Relaxed structures: C

A uniaxial stress strained pure C along [1-100]. Positive strain is tensile. The atoms and the rest of the lattice relaxed, so that the only stress is the imposed one.

C (P63/mmc), relaxed in rVV10 (Quantum ESPRESSO):
{"group": "P6_3/mmc", "cell": {"a": 2.47, "c": 6.66}, "sites": [["C", "2b", 0, 0, 0.25], ["C", "2c", "1/3", "2/3", 0.25]]}

C (P63/mmc), relaxed in vdW-DF3-opt1 (Quantum ESPRESSO):
{"group": "P6_3/mmc", "cell": {"a": 2.463, "c": 6.572}, "sites": [["C", "2b", 0, 0, 0.25], ["C", "2c", "1/3", "2/3", 0.25]]}

C (P63/mmc), -1% uniaxial strain along [1-100], relaxed in r2SCAN+rVV10 (our DFT code):
{"group": "Cmcm", "cell": {"a": 2.46, "b": 4.21, "c": 6.668}, "sites": [["C", "4c", 0, 0.0001, 0.25], ["C", "4c", 0, 0.3339, 0.75]]}

C (P63/mmc), -1% uniaxial strain along [1-100], relaxed in rVV10 (Quantum ESPRESSO):
{"group": "Cmcm", "cell": {"a": 2.475, "b": 4.236, "c": 6.654}, "sites": [["C", "4c", 0, 0.0002, 0.25], ["C", "4c", 0, 0.3338, 0.75]]}

C (P63/mmc), -1% uniaxial strain along [1-100], relaxed in LDA (our DFT code):
{"group": "Cmcm", "cell": {"a": 2.45, "b": 4.192, "c": 6.635}, "sites": [["C", "4c", 0, 0, 0.25], ["C", "4c", 0, 0.3341, 0.75]]}

C (P63/mmc), -1% uniaxial strain along [1-100], relaxed in vdW-DF3-opt1 (Quantum ESPRESSO):
{"group": "Cmcm", "cell": {"a": 2.468, "b": 4.224, "c": 6.568}, "sites": [["C", "4c", 0, 0, 0.25], ["C", "4c", 0, 0.334, 0.75]]}

C (P63/mmc), +1% uniaxial strain along [1-100], relaxed in r2SCAN+rVV10 (our DFT code):
{"group": "Cmcm", "cell": {"a": 2.451, "b": 4.295, "c": 6.68}, "sites": [["C", "4c", 0, 0.0001, 0.25], ["C", "4c", 0, 0.3329, 0.25]]}

C (P63/mmc), +1% uniaxial strain along [1-100], relaxed in rVV10 (Quantum ESPRESSO):
{"group": "Cmcm", "cell": {"a": 2.466, "b": 4.322, "c": 6.665}, "sites": [["C", "4c", 0, 0.0001, 0.25], ["C", "4c", 0, 0.333, 0.25]]}

C (P63/mmc), +1% uniaxial strain along [1-100], relaxed in LDA (our DFT code):
{"group": "Cmcm", "cell": {"a": 2.44, "b": 4.277, "c": 6.645}, "sites": [["C", "4c", 0, 0, 0.25], ["C", "4c", 0, 0.3327, 0.25]]}

C (P63/mmc), +1% uniaxial strain along [1-100], relaxed in vdW-DF3-opt1 (Quantum ESPRESSO):
{"group": "Cmcm", "cell": {"a": 2.459, "b": 4.309, "c": 6.577}, "sites": [["C", "4c", 0, 0, 0.25], ["C", "4c", 0, 0.3328, 0.25]]}

C (P63/mmc), +2% uniaxial strain along [1-100], relaxed in r2SCAN+rVV10 (our DFT code):
{"group": "Cmcm", "cell": {"a": 2.448, "b": 4.338, "c": 6.686}, "sites": [["C", "4c", 0, 0.0002, 0.75], ["C", "4c", 0, 0.3322, 0.25]]}

C (P63/mmc), +2% uniaxial strain along [1-100], relaxed in rVV10 (Quantum ESPRESSO):
{"group": "Cmcm", "cell": {"a": 2.463, "b": 4.364, "c": 6.671}, "sites": [["C", "4c", 0, 0.0001, 0.75], ["C", "4c", 0, 0.3323, 0.25]]}

C (P63/mmc), +2% uniaxial strain along [1-100], relaxed in LDA (our DFT code):
{"group": "Cmcm", "cell": {"a": 2.436, "b": 4.319, "c": 6.651}, "sites": [["C", "4c", 0, 0.0002, 0.75], ["C", "4c", 0, 0.332, 0.25]]}

C (P63/mmc), +2% uniaxial strain along [1-100], relaxed in vdW-DF3-opt1 (Quantum ESPRESSO):
{"group": "Cmcm", "cell": {"a": 2.455, "b": 4.352, "c": 6.582}, "sites": [["C", "4c", 0, 0.0004, 0.75], ["C", "4c", 0, 0.3319, 0.25]]}

C (P63/mmc), +2% uniaxial strain along [1-100], other dimensions held, relaxed in r2SCAN+rVV10 (our DFT code):
{"group": "Cmcm", "cell": {"a": 2.455, "b": 4.338, "c": 6.673}, "sites": [["C", "4c", 0, 0.0001, 0.25], ["C", "4c", 0, 0.3327, 0.25]]}

C (P63/mmc), +2% uniaxial strain along [1-100], other dimensions held, relaxed in rVV10 (Quantum ESPRESSO):
{"group": "Cmcm", "cell": {"a": 2.47, "b": 4.364, "c": 6.66}, "sites": [["C", "4c", 0, 0.0002, 0.25], ["C", "4c", 0, 0.3328, 0.25]]}

C (P63/mmc), +2% uniaxial strain along [1-100], other dimensions held, relaxed in LDA (our DFT code):
{"group": "Cmcm", "cell": {"a": 2.445, "b": 4.319, "c": 6.643}, "sites": [["C", "4c", 0, 0, 0.75], ["C", "4c", 0, 0.3324, 0.25]]}

C (P63/mmc), +2% uniaxial strain along [1-100], other dimensions held, relaxed in vdW-DF3-opt1 (Quantum ESPRESSO):
{"group": "Cmcm", "cell": {"a": 2.463, "b": 4.352, "c": 6.572}, "sites": [["C", "4c", 0, 0.0002, 0.75], ["C", "4c", 0, 0.3323, 0.25]]}
